Orthorhombic YInGa2N4 from first principles

This crystal was modelled from YScAl2N4 (Pmmm; itself made from ScN by substitution) by replacing Sc by In, then replacing Al by Ga.

Method
Structure relaxed by PBEsol in the program VASP. Relaxed separately: the machine-learned potential PET-MAD-S 1.6.

Computing times, on virtual CPUs of a shared server
Method | k-points | One run
PBEsol (VASP) | 12×8×6 | 4.7 min on 2 CPUs
revTPSS (VASP) | 12×8×6 | 13 min on 4 CPUs
PET-MAD-S 1.6 | n/a | under 1 s on 1 CPU
One run is the wall time to compute the 8-atom cell from scratch, at fixed geometry with those k-points, plus any analysis of its bands, orbitals and charges, which differs between methods.

A machine-learned potential finds that this structure, once disturbed, distorts and gains at least 190 meV per atom. The density of states is a broadened average over interpolated bands, and can be 20% or more from the value at the Fermi level itself. The orbitals' densities at the program's own Fermi level add up to more than the PBEsol density of states. Two such values in three are over 10% too low, and some by half.

Structure
The crystal is orthorhombic (Pmmm). Its primitive cell in POSCAR format:
YInGa2N4
1.0
3.2263 0 0
0 4.5944 0
0 0 6.3521
N Ga In Y
4 2 1 1
Direct
0 0.5 0.5
0.5 0 0.743
0 0.5 0
0.5 0 0.257
0.5 0.5 0.2522
0.5 0.5 0.7478
0 0 0.5
0 0 0

Stability
At 0 K, PET-MAD-S 1.6 finds it unstable, with imaginary vibration at the zone centre (down to 230i cm⁻¹).

Properties
Method | Formation energy (eV/atom) | Volume per atom (Å³) | Density of states at E_F (states/eV per atom)
PBEsol | −0.362 | 11.77 | 0.13
PET-MAD-S 1.6 | −0.416 | 11.72 | n/a

It has no band gap in PBEsol, and the states at the Fermi level are mainly N p.